Relaxed structures: CuInTe2

Films of CuInTe2 with (010) faces were cut to different thicknesses. Each has the bulk's composition, and bare surfaces. Indices refer to the conventional cell of the ordered crystal (C2/m). On the hexagonal axes of the simpler crystal in which Cu and In aren't told apart, (010) is of the type {11-20}. The in-plane lattice was held at the bulk's, and all atoms relaxed.

The (010) surface of CuInTe2 (C2/m), 6.2 Å film, relaxed in PBE (VASP):
12
Lattice="7.2236 0.0209 0 -2.371 6.7568 0 0 0 17.1429" pbc="T T F"
In 3.612 0.01 6.059
Te 0.716 1.663 6.644
Te 4.136 5.115 6.644
Cu -1.185 3.378 7.195
Cu 0 0 8.571
Te 4.651 1.565 8.571
In 2.426 3.389 8.571
Te 0.201 5.213 8.571
Cu -1.185 3.378 9.948
Te 0.716 1.663 10.499
Te 4.136 5.115 10.499
In 3.612 0.01 11.084

The (010) surface of CuInTe2 (C2/m), 8.3 Å film, relaxed in PBE (VASP):
16
Lattice="7.2236 0.0209 0 -2.371 6.7568 0 0 0 19.2143" pbc="T T F"
Te 0.853 1.759 6.416
Te 4 5.018 6.416
In 3.612 0.01 6.512
Cu -1.185 3.378 6.982
Cu 0 0 8.227
In 2.426 3.389 8.267
Te 4.988 1.64 8.637
Te -0.135 5.138 8.637
Te 1.05 1.759 10.577
Te 3.802 5.018 10.577
In 3.612 0.01 10.947
Cu -1.185 3.378 10.987
Cu 0 0 12.232
In 2.426 3.389 12.703
Te 5.185 1.64 12.799
Te -0.333 5.138 12.799
